Relaxed structures: TiVCr2N4

The Ti and V atoms of TiVCr2N4 were arranged in different patterns on the sites that they share. All patterns used one cell of 24 atoms with 6 of these sites, and the atoms and the lattice relaxed.

TiVCr2N4 (P2/m), spin-polarized, unstable to distortion according to a learned potential, relaxed in PBEsol (VASP) (doubtful):
{"group": "P2/m", "cell": {"a": 5.012, "b": 5.844, "c": 7.136, "beta": 90.23}, "sites": [["Cr", "2j", 0.5, 0.2524, 0], ["Cr", "4o", 0.1689, 0.247, 0.3338], ["N", "1c", 0, 0, 0.5], ["N", "1f", 0, 0.5, 0.5], ["N", "2l", 0.5, 0.25, 0.5], ["N", "2m", 0.3341, 0, 0.1656], ["N", "2n", 0.331, 0.5, 0.1654], ["N", "4o", 0.1671, 0.2485, 0.8314], ["Ti", "1a", 0, 0, 0], ["Ti", "2n", 0.3305, 0.5, 0.6697], ["V", "1b", 0, 0.5, 0], ["V", "2m", 0.3545, 0, 0.6616]]}

TiVCr2N4 (Pm), spin-polarized, relaxed in PBEsol (VASP) (doubtful: it relaxed to a cell whose proportions differ from the given one's by over 8%):
{"group": "Pm", "cell": {"a": 5.007, "b": 5.764, "c": 7.149, "beta": 90.22}, "sites": [["Cr", "2c", 0.0108, 0.2494, 0.0064], ["Cr", "2c", 0.3562, 0.2221, 0.3321], ["Cr", "2c", 0.6852, 0.2811, 0.6623], ["N", "1a", 0.1571, 0, 0.1729], ["N", "1a", 0.5126, 0, 0.5164], ["N", "1a", 0.8304, 0, 0.8278], ["N", "1b", 0.1667, 0.5, 0.1766], ["N", "1b", 0.4794, 0.5, 0.501], ["N", "1b", 0.8367, 0.5, 0.8446], ["N", "2c", 0.0021, 0.2494, 0.4882], ["N", "2c", 0.3301, 0.2535, 0.8273], ["N", "2c", 0.6723, 0.252, 0.1651], ["Ti", "1a", 0.1573, 0, 0.6625], ["Ti", "1a", 0.5075, 0, 0.9936], ["Ti", "1b", 0.4925, 0.5, 0.0004], ["V", "1a", 0.7957, 0, 0.3306], ["V", "1b", 0.1294, 0.5, 0.6623], ["V", "1b", 0.8214, 0.5, 0.3483]]}
